Relaxed structures: Ta3InB2

One point defect at a time was put into Ta3InB2: In vacancy; Ta vacancy (6-fold site). The perfect cell has 36 atoms. Its lattice was held, and the atoms relaxed.

Ta3InB2 (P63/mmc), relaxed in PBEsol (Quantum ESPRESSO):
{"group": "P6_3/mmc", "cell": {"a": 3.247, "c": 19.3}, "sites": [["B", "4f", "1/3", "2/3", 0.0688], ["In", "2b", 0, 0, 0.25], ["Ta", "2a", 0, 0, 0], ["Ta", "4f", "1/3", "2/3", 0.6282]]}

A neutral In vacancy in Ta3InB2 (P63/mmc), 36-atom cell, relaxed in r2SCAN (VASP):
{"group": "P-62m", "cell": {"a": 5.661, "c": 19.438}, "sites": [["B", "6i", 0, 0.3331, 0.3179], ["B", "6i", 0, 0.6637, 0.1788], ["In", "1b", 0, 0, 0.5], ["In", "2c", "1/3", "2/3", 0], ["In", "2d", "1/3", "2/3", 0.5], ["Ta", "2e", 0, 0, 0.249], ["Ta", "4h", "1/3", "2/3", 0.2487], ["Ta", "6i", 0, 0.3312, 0.1212], ["Ta", "6i", 0, 0.6664, 0.3767]]}

A neutral In vacancy in Ta3InB2 (P63/mmc), 36-atom cell, relaxed in PBEsol (Quantum ESPRESSO):
{"group": "P-62m", "cell": {"a": 5.624, "c": 19.3}, "sites": [["B", "6i", 0, 0.3332, 0.3176], ["B", "6i", 0, 0.6643, 0.1789], ["In", "1b", 0, 0, 0.5], ["In", "2c", "1/3", "2/3", 0], ["In", "2d", "1/3", "2/3", 0.5], ["Ta", "2e", 0, 0, 0.2486], ["Ta", "4h", "1/3", "2/3", 0.2486], ["Ta", "6i", 0, 0.3324, 0.1204], ["Ta", "6i", 0, 0.6666, 0.3771]]}

A neutral Ta vacancy (6-fold site) in Ta3InB2 (P63/mmc), 36-atom cell, relaxed in r2SCAN (VASP):
{"group": "P-31m", "cell": {"a": 5.661, "c": 19.438}, "sites": [["B", "6k", 0, 0.333, 0.5689], ["B", "6k", 0, 0.3341, 0.9321], ["In", "2e", 0, 0, 0.2512], ["In", "4h", "1/3", "2/3", 0.2484], ["Ta", "1b", 0, 0, 0.5], ["Ta", "2c", "1/3", "2/3", 0], ["Ta", "2d", "1/3", "2/3", 0.5], ["Ta", "6k", 0, 0.3205, 0.1255], ["Ta", "6k", 0, 0.3339, 0.3724]]}

A neutral Ta vacancy (6-fold site) in Ta3InB2 (P63/mmc), 36-atom cell, relaxed in PBEsol (Quantum ESPRESSO):
{"group": "P-31m", "cell": {"a": 5.624, "c": 19.3}, "sites": [["B", "6k", 0, 0.328, 0.9337], ["B", "6k", 0, 0.3331, 0.5689], ["In", "2e", 0, 0, 0.2504], ["In", "4h", "1/3", "2/3", 0.2483], ["Ta", "1b", 0, 0, 0.5], ["Ta", "2c", "1/3", "2/3", 0], ["Ta", "2d", "1/3", "2/3", 0.5], ["Ta", "6k", 0, 0.324, 0.1258], ["Ta", "6k", 0, 0.3338, 0.3717]]}
